Relaxed structures: NiAs

In NiAs, every Ni atom was replaced by Ti or Co. Each began in the structure of NiAs, and the atoms and the lattice relaxed within its symmetry.

TiAs (P63/mmc), relaxed in PBEsol (VASP):
{"group": "P6_3/mmc", "cell": {"a": 3.606, "c": 6.08}, "sites": [["As", "2c", "1/3", "2/3", 0.25], ["Ti", "2a", 0, 0, 0]]}

TiAs (P63/mmc), relaxed in LDA (Quantum ESPRESSO):
{"group": "P6_3/mmc", "cell": {"a": 3.578, "c": 6.032}, "sites": [["As", "2c", "1/3", "2/3", 0.25], ["Ti", "2a", 0, 0, 0]]}

CoAs (P63/mmc), unstable to distortion according to a learned potential, relaxed in PBEsol (VASP):
{"group": "P6_3/mmc", "cell": {"a": 3.513, "c": 4.949}, "sites": [["As", "2c", "1/3", "2/3", 0.25], ["Co", "2a", 0, 0, 0]]}

CoAs (P63/mmc), unstable to distortion according to a learned potential, relaxed in LDA (Quantum ESPRESSO):
{"group": "P6_3/mmc", "cell": {"a": 3.49, "c": 4.911}, "sites": [["As", "2c", "1/3", "2/3", 0.25], ["Co", "2a", 0, 0, 0]]}
